Tetragonal SrPbZrOsO6 from first principles

This crystal was built from Sr2ZrRuO6 (I4/m; itself made from SrRuO3 by substitution) by replacing 50% of the Sr by Pb in an ordered pattern, then replacing Ru by Os.

VASP relaxed the cell in PBEsol, with PBE PAW potentials (O, Sr_sv, Zr_sv, Os, Pb_d), a 520 eV cutoff, Gaussian smearing of 0.1 eV. A copy was also relaxed with the machine-learned potential MACE-MPA-0.

Computing times, on virtual CPUs of a shared server
Method | k-points | One run
PBEsol (VASP) | 7×7×7 | 3.4 min on 4 CPUs
MACE-MPA-0 | n/a | under 1 s on 1 CPU
One run is the wall time to compute the 10-atom cell from scratch, at fixed geometry with those k-points, plus any analysis of its bands, orbitals and charges, which differs between methods.

The density of states is a broadened average over interpolated bands, and can be 20% or more from the value at the Fermi level itself. PBEsol often misses the gap of magnetic compounds like this one. The spins were started parallel, and another order may lie lower.

data_SrPbZrOsO6
_symmetry_space_group_name_H-M 'I-4'
_symmetry_Int_Tables_number 82
_cell_length_a 5.674
_cell_length_b 5.674
_cell_length_c 8.13
_cell_angle_alpha 90
_cell_angle_beta 90
_cell_angle_gamma 90
loop_
_atom_site_label
_atom_site_fract_x
_atom_site_fract_y
_atom_site_fract_z
O1 0.2962 0.2149 0.0004
O2 0 0 0.2552
Pb1 0 0.5 0.25
Sr1 0.5 0 0.25
Zr1 0 0 0
Os1 0 0 0.5

Property | PBEsol | MACE-MPA-0
Formation energy (eV/atom) | −2.194 | −2.247
Spin moment per atom (μB) | 0.20 | n/a
Volume per atom (Å³) | 13.09 | 13.70
Density of states at E_F (states/eV per atom) | 0.26 | n/a

It has no band gap in PBEsol, and the states at the Fermi level are mainly Os d and O p.

At 0 K, MACE-MPA-0 finds it unstable, with imaginary vibration at the zone centre (down to 45i cm⁻¹).